Relaxed structures: SrTe

In SrTe, a fraction x of the Sr atoms was replaced by Pb. Every composition used one cell of 12 atoms with 6 of these sites, and the atoms and the lattice relaxed.

SrTe (P63/mmc), relaxed in r2SCAN (VASP):
{"group": "P6_3/mmc", "cell": {"a": 4.665, "c": 8.115}, "sites": [["Sr", "2a", 0, 0, 0], ["Te", "2d", "1/3", "2/3", 0.75]]}

SrTe (P63/mmc), relaxed in PBEsol (GPAW):
{"group": "P6_3/mmc", "cell": {"a": 4.595, "c": 8.023}, "sites": [["Sr", "2a", 0, 0, 0], ["Te", "2d", "1/3", "2/3", 0.75]]}

SrTe (P63/mmc), relaxed in N12 (VASP):
{"group": "P6_3/mmc", "cell": {"a": 4.613, "c": 8.041}, "sites": [["Sr", "2a", 0, 0, 0], ["Te", "2d", "1/3", "2/3", 0.75]]}

Sr5PbTe6 (P-31m), relaxed in PBEsol (GPAW):
{"group": "P-31m", "cell": {"a": 7.942, "c": 7.959}, "sites": [["Pb", "1a", 0, 0, 0], ["Sr", "1b", 0, 0, 0.5], ["Sr", "2c", "1/3", "2/3", 0], ["Sr", "2d", "1/3", "2/3", 0.5], ["Te", "6k", 0, 0.3318, 0.7518]]}

Sr5PbTe6 (P-31m), relaxed in N12 (VASP):
{"group": "P-31m", "cell": {"a": 7.978, "c": 7.983}, "sites": [["Pb", "1a", 0, 0, 0], ["Sr", "1b", 0, 0, 0.5], ["Sr", "2c", "1/3", "2/3", 0], ["Sr", "2d", "1/3", "2/3", 0.5], ["Te", "6k", 0, 0.3327, 0.7512]]}

Sr5PbTe6 (P-31m), relaxed in HSE06 (VASP):
{"group": "P-31m", "cell": {"a": 8.046, "c": 8.045}, "sites": [["Pb", "1a", 0, 0, 0], ["Sr", "1b", 0, 0, 0.5], ["Sr", "2c", "1/3", "2/3", 0], ["Sr", "2d", "1/3", "2/3", 0.5], ["Te", "6k", 0, 0.3318, 0.7517]]}

SrPbTe2 (P-31m), relaxed in r2SCAN (VASP):
{"group": "P-31m", "cell": {"a": 8.034, "c": 7.925}, "sites": [["Pb", "1b", 0, 0, 0.5], ["Pb", "2c", "1/3", "2/3", 0], ["Sr", "1a", 0, 0, 0], ["Sr", "2d", "1/3", "2/3", 0.5], ["Te", "6k", 0, "1/3", 0.7519]]}

SrPbTe2 (P-31m), relaxed in PBEsol (GPAW):
{"group": "P-31m", "cell": {"a": 7.91, "c": 7.818}, "sites": [["Pb", "1b", 0, 0, 0.5], ["Pb", "2c", "1/3", "2/3", 0], ["Sr", "1a", 0, 0, 0], ["Sr", "2d", "1/3", "2/3", 0.5], ["Te", "6k", 0, 0.3334, 0.7523]]}

SrPbTe2 (P-31m), relaxed in N12 (VASP):
{"group": "P-31m", "cell": {"a": 7.962, "c": 7.851}, "sites": [["Pb", "1b", 0, 0, 0.5], ["Pb", "2c", "1/3", "2/3", 0], ["Sr", "1a", 0, 0, 0], ["Sr", "2d", "1/3", "2/3", 0.5], ["Te", "6k", 0, 0.3334, 0.7517]]}

SrPbTe2 (P-31m), relaxed in HSE06 (VASP):
{"group": "P-31m", "cell": {"a": 8.008, "c": 7.92}, "sites": [["Pb", "1b", 0, 0, 0.5], ["Pb", "2c", "1/3", "2/3", 0], ["Sr", "1a", 0, 0, 0], ["Sr", "2d", "1/3", "2/3", 0.5], ["Te", "6k", 0, 0.3332, 0.7521]]}

SrPb5Te6 (P-31m), relaxed in PBEsol (GPAW):
{"group": "P-31m", "cell": {"a": 7.792, "c": 7.825}, "sites": [["Pb", "1a", 0, 0, 0], ["Pb", "2c", "1/3", "2/3", 0], ["Pb", "2d", "1/3", "2/3", 0.5], ["Sr", "1b", 0, 0, 0.5], ["Te", "6k", 0, 0.3376, 0.7526]]}

SrPb5Te6 (P-31m), relaxed in N12 (VASP):
{"group": "P-31m", "cell": {"a": 7.877, "c": 7.832}, "sites": [["Pb", "1a", 0, 0, 0], ["Pb", "2c", "1/3", "2/3", 0], ["Pb", "2d", "1/3", "2/3", 0.5], ["Sr", "1b", 0, 0, 0.5], ["Te", "6k", 0, 0.3366, 0.7519]]}

SrPb5Te6 (P-31m), relaxed in HSE06 (VASP):
{"group": "P-31m", "cell": {"a": 7.904, "c": 7.909}, "sites": [["Pb", "1a", 0, 0, 0], ["Pb", "2c", "1/3", "2/3", 0], ["Pb", "2d", "1/3", "2/3", 0.5], ["Sr", "1b", 0, 0, 0.5], ["Te", "6k", 0, 0.3373, 0.7522]]}

PbTe (P63/mmc), relaxed in PBEsol (GPAW):
{"group": "P6_3/mmc", "cell": {"a": 4.468, "c": 7.798}, "sites": [["Pb", "2a", 0, 0, 0], ["Te", "2d", "1/3", "2/3", 0.75]]}

PbTe (P63/mmc), relaxed in N12 (VASP):
{"group": "P6_3/mmc", "cell": {"a": 4.532, "c": 7.792}, "sites": [["Pb", "2a", 0, 0, 0], ["Te", "2d", "1/3", "2/3", 0.75]]}
